Relaxed structures: MnFeCo3Ni3

The amount of Ir in MnFeCo3Ni3 was varied, by putting it in place of one Co atom (next to 4 Co, 4 Mn and 4 Ni) in cells of 32 and 16 atoms. In each cell the atoms and the lattice relaxed.

MnFeCo3Ni3 (P4mm), spin-polarized, relaxed in PBEsol (VASP):
{"group": "P4mm", "cell": {"a": 3.483, "c": 6.959}, "sites": [["Co", "1b", 0.5, 0.5, 0.5005], ["Co", "2c", 0, 0.5, 0.7519], ["Fe", "1a", 0, 0, 0.9948], ["Mn", "1a", 0, 0, 0.5026], ["Ni", "1b", 0.5, 0.5, 0.9998], ["Ni", "2c", 0, 0.5, 0.2493]]}

Ir substituting for Co (next to 4 Co, 4 Mn and 4 Ni) in MnFeCo3Ni3 (P4mm), 8.33% Ir, spin-polarized, relaxed in PBEsol (VASP):
{"group": "I4mm", "cell": {"a": 6.997, "c": 13.979}, "sites": [["Co", "2a", 0, 0, 0], ["Co", "4b", 0, 0.5, 0.0001], ["Co", "8d", 0, 0.2491, 0.1265], ["Co", "8d", 0, 0.2542, 0.6277], ["Fe", "8c", 0.2498, 0.2498, 0.7473], ["Ir", "2a", 0, 0, 0.5001], ["Mn", "8c", 0.2465, 0.2465, 0.0017], ["Ni", "2a", 0, 0, 0.2498], ["Ni", "2a", 0, 0, 0.7498], ["Ni", "4b", 0, 0.5, 0.2498], ["Ni", "8d", 0, 0.2492, 0.8743], ["Ni", "8d", 0, 0.2533, 0.3727]]}

Ir substituting for Co (next to 4 Co, 4 Mn and 4 Ni) in MnFeCo3Ni3 (P4mm), 16.7% Ir, spin-polarized, relaxed in PBEsol (VASP):
{"group": "I4mm", "cell": {"a": 4.978, "c": 13.998}, "sites": [["Co", "2a", 0, 0, 0.75], ["Co", "8c", 0.2464, 0.2464, 0.8781], ["Fe", "4b", 0, 0.5, 0.4971], ["Ir", "2a", 0, 0, 0.2501], ["Mn", "4b", 0, 0.5, 0.2522], ["Ni", "2a", 0, 0, 0.0003], ["Ni", "2a", 0, 0, 0.4989], ["Ni", "8c", 0.2473, 0.2473, 0.6224]]}
